Relaxed structures: Ca3V2O8

In Ca3V2O8, one V atom in 8 was replaced by Ti, Nb or Sn. All runs used one cell of 52 atoms, in which the atoms and the lattice relaxed.

Ca3V2O8 (C2/m), relaxed in r2SCAN+D3(BJ):
{"group": "C2/m", "cell": {"a": 9.677, "b": 5.47, "c": 6.864, "beta": 114.69}, "sites": [["Ca", "2a", 0, 0, 0], ["Ca", "4i", 0.1803, 0, 0.5871], ["O", "4i", 0.1819, 0.5, 0.0597], ["O", "4i", 0.2416, 0.5, 0.6948], ["O", "8j", 0.0033, 0.2406, 0.2975], ["V", "4i", 0.1032, 0.5, 0.7906]]}

Ca3V2O8 (C2/m), relaxed in HISS:
{"group": "C2/m", "cell": {"a": 9.87, "b": 5.491, "c": 6.776, "beta": 114.25}, "sites": [["Ca", "2a", 0, 0, 0], ["Ca", "4i", 0.1737, 0, 0.5828], ["O", "4i", 0.183, 0.5, 0.0606], ["O", "4i", 0.2418, 0.5, 0.6952], ["O", "8j", 0.0053, 0.243, 0.7085], ["V", "4i", 0.1076, 0.5, 0.7935]]}

Ti substituting for V in Ca3V2O8 (C2/m), 1 in 8, spin-polarized, relaxed in HSE06:
52
Lattice="2.9485 5.5185 -6.0129 2.9485 -5.5185 -6.0129 -10.1815 0 -0.6701" pbc="T T T"
Ca -3.854 0 -12.487
O 2.401 0 -11.858
Ti -0.879 0 -11.079
O -0.064 -1.498 -10.635
O -0.064 1.498 -10.635
O -2.554 0 -10.426
O 4.916 -1.323 -10.342
O 4.916 1.323 -10.342
Ca 2.931 0 -9.667
Ca -4.357 0 -9.045
Ca 0.764 -2.836 -8.75
Ca 0.764 2.836 -8.75
O -3.918 -2.924 -8.488
O -3.918 2.924 -8.488
O -6.217 -1.368 -8.305
O -6.217 1.368 -8.305
O -1.116 -1.419 -8.06
O -1.116 1.419 -8.06
O 1.278 0 -8.002
V -5.504 -2.861 -7.857
V -5.504 2.861 -7.857
V -0.372 0 -7.489
O -3.712 0 -6.908
O 1.065 -2.753 -6.505
O 1.065 2.753 -6.505
O -5.537 -3.074 -6.191
Ca -1.826 -2.699 -6.186
Ca -1.826 2.699 -6.186
O -5.537 3.074 -6.191
Ca 2.868 0 -6.094
O -0.501 0 -5.823
V -3.862 0 -5.259
V 1.205 -2.768 -4.852
V 1.205 2.768 -4.852
O -5.523 0 -4.791
O -3.124 -1.413 -4.658
O -3.124 1.413 -4.658
O 1.995 -1.339 -4.367
O 1.995 1.339 -4.367
O -0.398 -2.738 -4.212
O -0.398 2.738 -4.212
Ca -5.063 -2.796 -3.958
Ca -5.063 2.796 -3.958
Ca -0.03 0 -3.583
Ca -7.233 0 -3.255
O -9.299 -1.323 -2.462
O -9.299 1.323 -2.462
O -1.849 0 -2.148
O -4.203 -1.425 -2.039
O -4.203 1.425 -2.039
V -3.433 0 -1.504
O -7.118 0 -0.947

Ti substituting for V in Ca3V2O8 (C2/m), 1 in 8, spin-polarized, relaxed in PBEsol:
52
Lattice="3.0148 5.4972 -6.0329 3.0148 -5.4972 -6.0329 -9.9566 0 -0.4523" pbc="T T T"
Ca -3.856 0 -12.458
O 2.595 0 -11.808
Ti -0.659 0 -11.058
O 0.11 -1.525 -10.468
O -2.389 0 -10.536
O 0.11 1.525 -10.468
O 5.032 -1.315 -10.324
O 5.032 1.315 -10.324
Ca 3.058 0 -9.624
Ca -4.005 0 -8.962
Ca 1.005 -2.796 -8.716
Ca 1.005 2.796 -8.716
O -3.583 -2.786 -8.195
O -5.99 -1.328 -8.241
O -5.99 1.328 -8.241
O -3.583 2.786 -8.195
O -0.999 -1.428 -8.013
O 1.415 0 -7.977
O -0.999 1.428 -8.013
V -5.238 -2.765 -7.674
V -5.238 2.765 -7.674
V -0.228 0 -7.449
O -3.609 0 -6.776
O 1.351 -2.716 -6.518
Ca -6.921 0 -6.49
O 1.351 2.716 -6.518
Ca -1.909 -2.765 -6.238
Ca -1.909 2.765 -6.238
O -5.35 -2.787 -6.002
O -5.35 2.787 -6.002
O -0.338 0 -5.776
V -3.676 0 -5.102
V 1.301 -2.727 -4.845
V 1.301 2.727 -4.845
O -2.897 -1.412 -4.533
O -5.318 0 -4.545
O -2.897 1.412 -4.533
O -0.339 -2.676 -4.294
O 2.092 -1.313 -4.282
O 2.092 1.313 -4.282
O -0.339 2.676 -4.294
Ca -4.922 -2.754 -3.813
Ca -4.922 2.754 -3.813
Ca 0.053 0 -3.574
Ca -6.988 0 -2.927
O -9.021 -1.313 -2.218
O -9.021 1.313 -2.218
O -4.016 -1.437 -2.006
O -4.016 1.437 -2.006
O -1.636 0 -1.939
V -3.286 0 -1.417
O -6.506 0 -0.774

Ti substituting for V in Ca3V2O8 (C2/m), 1 in 8, spin-polarized, relaxed in r2SCAN:
52
Lattice="3.0174 5.5113 -6.0996 3.0174 -5.5113 -6.0996 -9.9278 0 -0.4387" pbc="T T T"
Ca -3.596 0 -12.512
O 2.569 0 -11.958
Ti -0.625 0 -11.11
O 0.188 -1.511 -10.644
O 0.188 1.511 -10.644
O 5.073 -1.311 -10.427
O -2.285 0 -10.422
O 5.073 1.311 -10.427
Ca 3.059 0 -9.776
Ca -4.007 0 -8.956
Ca 1.029 -2.804 -8.791
Ca 1.029 2.804 -8.791
O -3.585 -2.861 -8.281
O -3.585 2.861 -8.281
O -5.935 -1.344 -8.228
O -5.935 1.344 -8.228
O -0.959 -1.436 -8.103
O 1.425 0 -8.108
O -0.959 1.436 -8.103
V -5.228 -2.836 -7.749
V -5.228 2.836 -7.749
V -0.213 0 -7.549
O -3.397 0 -6.811
O 1.316 -2.719 -6.56
O 1.316 2.719 -6.56
Ca -1.798 -2.697 -6.262
Ca -1.798 2.697 -6.262
Ca 2.908 0 -6.152
O -5.337 -3.044 -6.073
O -5.337 3.044 -6.073
O -0.265 0 -5.87
V -3.606 0 -5.149
V 1.334 -2.751 -4.885
V 1.334 2.751 -4.885
O -5.278 0 -4.705
O -2.865 -1.413 -4.537
O -2.865 1.413 -4.537
O -0.294 -2.707 -4.305
O 2.135 -1.337 -4.343
O 2.135 1.337 -4.343
O -0.294 2.707 -4.305
Ca -4.911 -2.812 -3.853
Ca -4.911 2.812 -3.853
Ca -0.002 0 -3.633
Ca -6.904 0 -3.038
O -4.083 -1.421 -2.015
O -1.686 0 -1.992
O -4.083 1.421 -2.015
O 0.866 -1.337 -1.876
O 0.866 1.337 -1.876
V -3.317 0 -1.437
O -7.01 0 -0.767

Ti substituting for V in Ca3V2O8 (C2/m), 1 in 8, spin-polarized, relaxed in HISS:
52
Lattice="3.0129 5.5169 -6.0365 3.0129 -5.5169 -6.0365 -9.995 0 -0.4723" pbc="T T T"
Ca -3.918 0 -12.496
O 2.618 0 -11.828
Ti -0.678 0 -11
O 0.109 -1.505 -10.555
O 0.109 1.505 -10.555
O -2.377 0 -10.477
O 5.016 -1.339 -10.338
O 5.016 1.339 -10.338
Ca 3.054 0 -9.627
Ca -4.049 0 -8.943
Ca 0.973 -2.788 -8.728
Ca 0.973 2.788 -8.728
O -3.642 -2.85 -8.223
O -5.99 -1.356 -8.211
O -5.99 1.356 -8.211
O -3.642 2.85 -8.223
O -1.001 -1.41 -8.023
O 1.376 0 -7.99
O -1.001 1.41 -8.023
V -5.267 -2.808 -7.694
V -5.267 2.808 -7.694
V -0.255 0 -7.46
O -3.54 0 -6.756
O 1.312 -2.746 -6.501
O 1.312 2.746 -6.501
Ca -1.889 -2.695 -6.224
Ca -1.889 2.695 -6.224
Ca 2.979 0 -6.082
O -5.343 -2.899 -6.047
O -5.343 2.899 -6.047
O -0.35 0 -5.811
V -3.687 0 -5.113
V 1.29 -2.745 -4.854
V 1.29 2.745 -4.854
O -5.331 0 -4.627
O -2.941 -1.394 -4.523
O -2.941 1.394 -4.523
O -0.324 -2.681 -4.288
O 2.079 -1.34 -4.33
O 2.079 1.34 -4.33
O -0.324 2.681 -4.288
Ca -4.943 -2.767 -3.822
Ca -4.943 2.767 -3.822
Ca -0.011 0 -3.586
Ca -7.052 0 -3.074
O -9.062 -1.332 -2.254
O -9.062 1.332 -2.254
O -4.041 -1.419 -1.966
O -4.041 1.419 -1.966
O -1.675 0 -1.933
V -3.304 0 -1.404
O -6.662 0 -0.843

Nb substituting for V in Ca3V2O8 (C2/m), 1 in 8, relaxed in HSE06:
52
Lattice="3.0201 5.5627 -6.0327 3.0201 -5.5627 -6.0327 -10.0738 0 -0.5024" pbc="T T T"
Ca 5.999 0 -12.056
O 2.603 0 -11.805
Nb -0.697 0 -11.157
O 0.108 -1.548 -10.564
O -2.473 0 -10.606
O 0.108 1.548 -10.564
O 4.996 -1.35 -10.335
O 4.996 1.35 -10.335
Ca 3.079 0 -9.604
Ca -4.091 0 -8.969
Ca 0.959 -2.817 -8.724
Ca 0.959 2.817 -8.724
O -3.694 -2.756 -8.289
O -3.694 2.756 -8.289
O -6.084 -1.356 -8.223
O -6.084 1.356 -8.223
O -1.036 -1.416 -8.056
O -1.036 1.416 -8.056
O 1.361 0 -8.008
V -5.312 -2.794 -7.709
V -5.312 2.794 -7.709
V -0.279 0 -7.481
O -3.605 0 -6.771
O 1.324 -2.754 -6.506
O 1.324 2.754 -6.506
Ca -1.98 -2.687 -6.271
Ca -1.98 2.687 -6.271
Ca 2.976 0 -6.055
O -5.327 -2.845 -6.048
O -5.327 2.845 -6.048
O -0.38 0 -5.822
V -3.741 0 -5.115
V 1.274 -2.755 -4.849
V 1.274 2.755 -4.849
O -5.385 0 -4.585
O -2.983 -1.399 -4.527
O -2.983 1.399 -4.527
O -0.351 -2.668 -4.294
O 2.075 -1.347 -4.311
O 2.075 1.347 -4.311
O -0.351 2.668 -4.294
Ca -4.987 -2.702 -3.824
Ca -4.987 2.702 -3.824
Ca 0.009 0 -3.596
Ca -7.143 0 -3.003
O -9.11 -1.354 -2.239
O -9.11 1.354 -2.239
O -4.058 -1.441 -1.96
O -4.058 1.441 -1.96
O -1.687 0 -1.926
V -3.334 0 -1.398
O -6.616 0 -0.876

Nb substituting for V in Ca3V2O8 (C2/m), 1 in 8, relaxed in PBEsol:
52
Lattice="3.0164 5.5188 -6.0438 3.0164 -5.5188 -6.0438 -9.9369 0 -0.4409" pbc="T T T"
Ca 5.986 0 -12.077
O 2.636 0 -11.794
Nb -0.604 0 -11.131
O -2.387 0 -10.579
O 0.209 -1.549 -10.531
O 0.209 1.549 -10.531
O 5.013 -1.321 -10.321
O 5.013 1.321 -10.321
Ca 3.078 0 -9.61
Ca -3.97 0 -8.928
Ca 1.017 -2.806 -8.709
Ca 1.017 2.806 -8.709
O -3.58 -2.731 -8.257
O -3.58 2.731 -8.257
O -5.983 -1.33 -8.193
O -5.983 1.33 -8.193
O -1 -1.423 -8.076
O -1 1.423 -8.076
O 1.404 0 -8.001
V -5.207 -2.776 -7.678
V -5.207 2.776 -7.678
V -0.246 0 -7.486
O -3.472 0 -6.75
O 1.364 -2.732 -6.513
O 1.364 2.732 -6.513
Ca -1.929 -2.648 -6.258
Ca -1.929 2.648 -6.258
Ca 2.957 0 -6.067
O -5.218 -2.842 -6
O -5.218 2.842 -6
O -0.363 0 -5.811
V -3.65 0 -5.079
V 1.298 -2.733 -4.839
V 1.298 2.733 -4.839
O -5.306 0 -4.566
O -2.896 -1.403 -4.47
O -2.896 1.403 -4.47
O -0.335 -2.628 -4.289
O 2.107 -1.323 -4.294
O 2.107 1.323 -4.294
O -0.335 2.628 -4.289
Ca -4.912 -2.691 -3.797
Ca -4.912 2.691 -3.797
Ca 0.012 0 -3.601
Ca -7.011 0 -2.952
O -9.006 -1.325 -2.211
O -9.006 1.325 -2.211
O -4.025 -1.448 -1.951
O -4.025 1.448 -1.951
O -1.645 0 -1.918
V -3.3 0 -1.381
O -6.505 0 -0.84

Nb substituting for V in Ca3V2O8 (C2/m), 1 in 8, relaxed in r2SCAN:
52
Lattice="3.0404 5.5425 -6.0943 3.0404 -5.5425 -6.0943 -9.9355 0 -0.4045" pbc="T T T"
Ca 6.028 0 -12.179
O 2.681 0 -11.897
Nb -0.553 0 -11.195
O 0.26 -1.548 -10.593
O -2.335 0 -10.637
O 0.26 1.548 -10.593
O 5.062 -1.333 -10.403
O 5.062 1.333 -10.403
Ca 3.103 0 -9.693
Ca -3.919 0 -8.962
Ca 1.068 -2.815 -8.761
Ca 1.068 2.815 -8.761
O -3.561 -2.742 -8.292
O -3.561 2.742 -8.292
O -5.963 -1.343 -8.225
O -5.963 1.343 -8.225
O -0.98 -1.422 -8.122
O 1.421 0 -8.062
O -0.98 1.422 -8.122
V -5.187 -2.788 -7.71
V -5.187 2.788 -7.71
V -0.225 0 -7.536
O -3.451 0 -6.763
O 1.391 -2.747 -6.546
O 1.391 2.747 -6.546
Ca -1.91 -2.666 -6.294
Ca -1.91 2.666 -6.294
Ca 2.98 0 -6.116
O -5.191 -2.854 -6.032
O -5.191 2.854 -6.032
O -0.322 0 -5.86
V -3.618 0 -5.091
V 1.328 -2.746 -4.872
V 1.328 2.746 -4.872
O -5.272 0 -4.574
O -2.863 -1.402 -4.486
O -2.863 1.402 -4.486
O -0.303 -2.641 -4.319
O 2.141 -1.339 -4.325
O 2.141 1.339 -4.325
O -0.303 2.641 -4.319
Ca -4.914 -2.702 -3.809
Ca -4.914 2.702 -3.809
Ca 0.007 0 -3.63
Ca -6.986 0 -2.937
O -9.009 -1.339 -2.194
O -9.009 1.339 -2.194
O -4.029 -1.446 -1.956
O -4.029 1.446 -1.956
O -1.651 0 -1.92
V -3.305 0 -1.384
O -6.509 0 -0.805

Nb substituting for V in Ca3V2O8 (C2/m), 1 in 8, relaxed in r2SCAN+D3(BJ):
52
Lattice="3.043 5.5157 -6.1201 3.043 -5.5157 -6.1201 -9.7929 0 -0.3308" pbc="T T T"
Ca 6.041 0 -12.227
O 2.712 0 -11.933
Nb -0.444 0 -11.184
O 0.372 -1.541 -10.581
O -2.218 0 -10.618
O 0.372 1.541 -10.581
O 5.092 -1.32 -10.428
O 5.092 1.32 -10.428
Ca 3.105 0 -9.735
Ca -3.772 0 -8.925
Ca 1.152 -2.801 -8.758
Ca 1.152 2.801 -8.758
O -3.457 -2.725 -8.266
O -3.457 2.725 -8.266
O -5.854 -1.337 -8.197
O -5.854 1.337 -8.197
O -0.938 -1.418 -8.135
O 1.453 0 -8.086
O -0.938 1.418 -8.135
V -5.077 -2.778 -7.685
V -5.077 2.778 -7.685
V -0.183 0 -7.55
O -3.339 0 -6.73
O 1.425 -2.733 -6.549
O 1.425 2.733 -6.549
Ca -1.839 -2.655 -6.286
Ca -1.839 2.655 -6.286
Ca 2.971 0 -6.141
O -5.074 -2.859 -6.007
O -5.074 2.859 -6.007
O -0.252 0 -5.872
V -3.508 0 -5.057
V 1.367 -2.732 -4.874
V 1.367 2.732 -4.874
O -7.599 -1.34 -4.656
O -7.599 1.34 -4.656
O -5.156 0 -4.545
O -2.753 -1.397 -4.448
O -2.753 1.397 -4.448
O -0.257 -2.618 -4.321
O -0.257 2.618 -4.321
Ca -4.849 -2.69 -3.79
Ca -4.849 2.69 -3.79
Ca -0.01 0 -3.643
Ca -6.837 0 -2.877
O -3.993 -1.44 -1.949
O -1.624 0 -1.898
O -3.993 1.44 -1.949
O 0.892 -1.331 -1.823
O 0.892 1.331 -1.823
V -3.273 0 -1.37
O -6.424 0 -0.743

Nb substituting for V in Ca3V2O8 (C2/m), 1 in 8, relaxed in HISS:
52
Lattice="3.0256 5.5391 -6.0378 3.0256 -5.5391 -6.0378 -9.9714 0 -0.4424" pbc="T T T"
Ca 6.004 0 -12.067
O 2.638 0 -11.807
Nb -0.613 0 -11.124
O -2.38 0 -10.575
O 0.189 -1.539 -10.53
O 0.189 1.539 -10.53
O 5.015 -1.346 -10.329
O 5.015 1.346 -10.329
Ca 3.087 0 -9.6
Ca -3.983 0 -8.927
Ca 1.02 -2.809 -8.707
Ca 1.02 2.809 -8.707
O -3.617 -2.744 -8.243
O -5.992 -1.356 -8.176
O -5.992 1.356 -8.176
O -3.617 2.744 -8.243
O -0.994 -1.407 -8.044
O 1.385 0 -7.991
O -0.994 1.407 -8.044
V -5.224 -2.785 -7.668
V -5.224 2.785 -7.668
V -0.244 0 -7.47
O -3.526 0 -6.724
O 1.348 -2.748 -6.487
O 1.348 2.748 -6.487
Ca -1.93 -2.677 -6.252
Ca -1.93 2.677 -6.252
Ca 2.987 0 -6.056
O -5.232 -2.843 -6.016
O -5.232 2.843 -6.016
O -0.34 0 -5.821
V -3.662 0 -5.077
V 1.3 -2.744 -4.84
V 1.3 2.744 -4.84
O -5.296 0 -4.556
O -2.911 -1.389 -4.49
O -2.911 1.389 -4.49
O -0.312 -2.648 -4.289
O 2.102 -1.348 -4.306
O 2.102 1.348 -4.306
O -0.312 2.648 -4.289
Ca -4.932 -2.694 -3.79
Ca -4.932 2.694 -3.79
Ca 0.008 0 -3.591
Ca -7.037 0 -2.957
O -9.023 -1.352 -2.195
O -9.023 1.352 -2.195
O -4.023 -1.431 -1.945
O -1.671 0 -1.901
O -4.023 1.431 -1.945
V -3.309 0 -1.38
O -6.544 0 -0.826

Sn substituting for V in Ca3V2O8 (C2/m), 1 in 8, spin-polarized, relaxed in HSE06:
52
Lattice="3.0036 5.595 -6.0037 3.0036 -5.595 -6.0037 -10.1646 0 -0.5724" pbc="T T T"
Ca -4.124 0 -12.512
O 2.511 0 -11.744
Sn -0.761 0 -10.956
O -2.652 0 -10.578
O 4.922 -1.374 -10.324
O 4.922 1.374 -10.324
Ca 3.071 0 -9.565
Ca -4.21 0 -8.99
Ca 0.873 -2.854 -8.721
Ca 0.873 2.854 -8.721
O -3.778 -2.896 -8.271
O -6.141 -1.375 -8.263
O -6.141 1.375 -8.263
O -3.778 2.896 -8.271
O -1.074 -1.403 -8.086
O -1.074 1.403 -8.086
O 1.33 0 -7.998
V -5.411 -2.839 -7.732
V -5.411 2.839 -7.732
V -0.316 0 -7.483
O -3.669 0 -6.816
O 1.19 -2.73 -6.494
O 1.19 2.73 -6.494
Ca -1.912 -2.653 -6.227
Ca -1.912 2.653 -6.227
O -5.49 -2.875 -6.076
O -5.49 2.875 -6.076
Ca 3.014 0 -6.045
O -0.474 0 -5.825
V -3.812 0 -5.158
V 1.232 -2.747 -4.839
V 1.232 2.747 -4.839
O -2.972 -3.9 -4.593
O -3.044 -1.376 -4.553
O -5.466 0 -4.634
O -3.044 1.376 -4.553
O -2.972 3.9 -4.593
O 2.064 -1.345 -4.329
O 2.064 1.345 -4.329
O -0.376 -2.613 -4.243
O -0.376 2.613 -4.243
Ca -5.036 -2.703 -3.867
Ca -5.036 2.703 -3.867
Ca -0.048 0 -3.586
Ca -7.272 0 -3.143
O -9.202 -1.348 -2.295
O -9.202 1.348 -2.295
O -4.089 -1.447 -1.962
O -4.089 1.447 -1.962
O -1.725 0 -1.918
V -3.371 0 -1.396
O -6.635 0 -0.972

Sn substituting for V in Ca3V2O8 (C2/m), 1 in 8, spin-polarized, relaxed in PBEsol:
52
Lattice="3.015 5.5555 -6.0072 3.015 -5.5555 -6.0072 -10.0166 0 -0.4798" pbc="T T T"
Ca 5.922 0 -11.982
O 2.68 0 -11.724
Sn -0.675 0 -11.031
O -2.569 0 -10.604
O 4.962 -1.349 -10.261
O 4.962 1.349 -10.261
Ca 3.073 0 -9.536
Ca -4.051 0 -8.946
Ca 0.974 -2.844 -8.686
Ca 0.974 2.844 -8.686
O -3.637 -2.828 -8.184
O -6.041 -1.346 -8.204
O -6.041 1.346 -8.204
O -3.637 2.828 -8.184
O -1.024 -1.417 -8.079
O -1.024 1.417 -8.079
O 1.391 0 -7.947
V -5.289 -2.797 -7.654
V -5.289 2.797 -7.654
V -0.267 0 -7.471
O -3.567 0 -6.767
O 1.322 -2.733 -6.488
Ca -6.974 0 -6.486
O 1.322 2.733 -6.488
Ca -1.921 -2.637 -6.226
Ca -1.921 2.637 -6.226
O -5.36 -2.794 -5.984
O -5.36 2.794 -5.984
O -0.453 0 -5.801
V -3.72 0 -5.09
V 1.276 -2.728 -4.815
V 1.276 2.728 -4.815
O -2.879 -3.879 -4.509
O -2.946 -1.384 -4.48
O -5.372 0 -4.547
O -2.946 1.384 -4.48
O -2.879 3.879 -4.509
O -0.354 -2.576 -4.263
O 2.096 -1.32 -4.275
O 2.096 1.32 -4.275
O -0.354 2.576 -4.263
Ca -4.95 -2.691 -3.8
Ca -4.95 2.691 -3.8
Ca 0.005 0 -3.592
Ca -7.111 0 -2.961
O -9.077 -1.322 -2.195
O -9.077 1.322 -2.195
O -4.017 -1.474 -1.946
O -1.676 0 -1.939
O -4.017 1.474 -1.946
V -3.325 0 -1.384
O -6.245 0 -0.935

Sn substituting for V in Ca3V2O8 (C2/m), 1 in 8, spin-polarized, relaxed in r2SCAN:
52
Lattice="3.0283 5.577 -6.0536 3.0283 -5.577 -6.0536 -10.0366 0 -0.4712" pbc="T T T"
Ca -3.981 0 -12.524
O 2.599 0 -11.811
Sn -0.622 0 -10.997
O -2.516 0 -10.609
O 4.999 -1.356 -10.371
O 4.999 1.356 -10.371
Ca 3.107 0 -9.629
Ca -4.041 0 -8.983
Ca 0.983 -2.847 -8.746
Ca 0.983 2.847 -8.746
O -6.017 -1.362 -8.257
O -6.017 1.362 -8.257
O -3.637 -2.892 -8.222
O -3.637 2.892 -8.222
O -1.018 -1.409 -8.144
O -1.018 1.409 -8.144
O 1.395 0 -8.034
V -5.291 -2.829 -7.707
V -5.291 2.829 -7.707
V -0.261 0 -7.527
O -3.547 0 -6.797
Ca -6.979 0 -6.552
O 1.24 -2.724 -6.522
O 1.24 2.724 -6.522
Ca -1.832 -2.636 -6.246
Ca -1.832 2.636 -6.246
O -5.407 -2.855 -6.038
O -5.407 2.855 -6.038
O -0.434 0 -5.854
V -3.692 0 -5.121
V 1.289 -2.739 -4.85
V 1.289 2.739 -4.85
O -2.862 -3.875 -4.571
O -5.35 0 -4.59
O -2.862 3.875 -4.571
O -2.917 -1.378 -4.507
O -2.917 1.378 -4.507
O -0.323 -2.593 -4.25
O 2.129 -1.336 -4.335
O 2.129 1.336 -4.335
O -0.323 2.593 -4.25
Ca -4.962 -2.698 -3.836
Ca -4.962 2.698 -3.836
Ca -0.043 0 -3.615
Ca -7.124 0 -3.044
O -9.104 -1.335 -2.235
O -9.104 1.335 -2.235
O -4.045 -1.455 -1.959
O -4.045 1.455 -1.959
O -1.678 0 -1.898
V -3.336 0 -1.379
O -6.491 0 -0.899

Sn substituting for V in Ca3V2O8 (C2/m), 1 in 8, spin-polarized, relaxed in r2SCAN+D3(BJ):
52
Lattice="3.0283 5.5509 -6.0675 3.0283 -5.5509 -6.0675 -9.9184 0 -0.4135" pbc="T T T"
Ca -3.87 0 -12.497
O 2.632 0 -11.827
Sn -0.537 0 -10.979
O -2.426 0 -10.591
O 5.018 -1.344 -10.377
O 5.018 1.344 -10.377
Ca 3.108 0 -9.649
Ca -3.923 0 -8.949
Ca 1.047 -2.834 -8.735
Ca 1.047 2.834 -8.735
O -3.548 -2.876 -8.188
O -5.927 -1.355 -8.229
O -0.987 -1.404 -8.152
O -5.927 1.355 -8.229
O -0.987 1.404 -8.152
O -3.548 2.876 -8.188
O 1.42 0 -8.042
V -5.201 -2.817 -7.679
V -5.201 2.817 -7.679
V -0.231 0 -7.533
O -3.462 0 -6.765
O 1.263 -2.71 -6.518
Ca -6.867 0 -6.51
O 1.263 2.71 -6.518
Ca -1.776 -2.623 -6.238
Ca -1.776 2.623 -6.238
O -5.32 -2.85 -6.011
O -5.32 2.85 -6.011
O -0.397 0 -5.859
V -3.603 0 -5.088
V 1.318 -2.725 -4.846
V 1.318 2.725 -4.846
O -7.752 -1.332 -4.745
O -7.752 1.332 -4.745
O -5.255 0 -4.554
O -2.774 -3.855 -4.541
O -2.827 -1.373 -4.472
O -2.827 1.373 -4.472
O -2.774 3.855 -4.541
O -0.287 -2.571 -4.245
O -0.287 2.571 -4.245
Ca -4.905 -2.687 -3.814
Ca -4.905 2.687 -3.814
Ca -0.055 0 -3.622
Ca -7.006 0 -2.992
O -9.01 -1.326 -2.2
O -9.01 1.326 -2.2
O -4.008 -1.452 -1.951
O -4.008 1.452 -1.951
O -1.65 0 -1.882
V -3.305 0 -1.367
O -6.412 0 -0.848

Sn substituting for V in Ca3V2O8 (C2/m), 1 in 8, spin-polarized, relaxed in HISS:
52
Lattice="3.0076 5.5734 -6.0034 3.0076 -5.5734 -6.0034 -10.0724 0 -0.5196" pbc="T T T"
Ca -4.043 0 -12.467
O 2.547 0 -11.737
Sn -0.689 0 -10.913
O -2.566 0 -10.546
O 4.938 -1.37 -10.311
O 4.938 1.37 -10.311
Ca 3.077 0 -9.553
Ca -4.118 0 -8.951
Ca 0.925 -2.846 -8.701
Ca 0.925 2.846 -8.701
O -3.708 -2.873 -8.224
O -6.059 -1.372 -8.217
O -6.059 1.372 -8.217
O -3.708 2.873 -8.224
O -1.036 -1.394 -8.065
O -1.036 1.394 -8.065
O 1.349 0 -7.979
V -5.331 -2.825 -7.691
V -5.331 2.825 -7.691
V -0.285 0 -7.464
O -3.598 0 -6.768
O 1.218 -2.725 -6.474
O 1.218 2.725 -6.474
Ca -1.883 -2.641 -6.21
Ca -1.883 2.641 -6.21
O -5.402 -2.865 -6.046
Ca 3.019 0 -6.041
O -5.402 2.865 -6.046
O -0.433 0 -5.817
V -3.744 0 -5.119
V 1.255 -2.737 -4.829
V 1.255 2.737 -4.829
O -2.908 -3.894 -4.555
O -5.389 0 -4.604
O -2.908 3.894 -4.555
O -2.983 -1.368 -4.514
O -2.983 1.368 -4.514
O 2.086 -1.347 -4.322
O 2.086 1.347 -4.322
O -0.341 -2.596 -4.239
O -0.341 2.596 -4.239
Ca -4.984 -2.701 -3.83
Ca -4.984 2.701 -3.83
Ca -0.046 0 -3.576
Ca -7.178 0 -3.1
O -9.115 -1.346 -2.252
O -9.115 1.346 -2.252
O -4.058 -1.438 -1.944
O -1.709 0 -1.894
O -4.058 1.438 -1.944
V -3.348 0 -1.379
O -6.575 0 -0.921
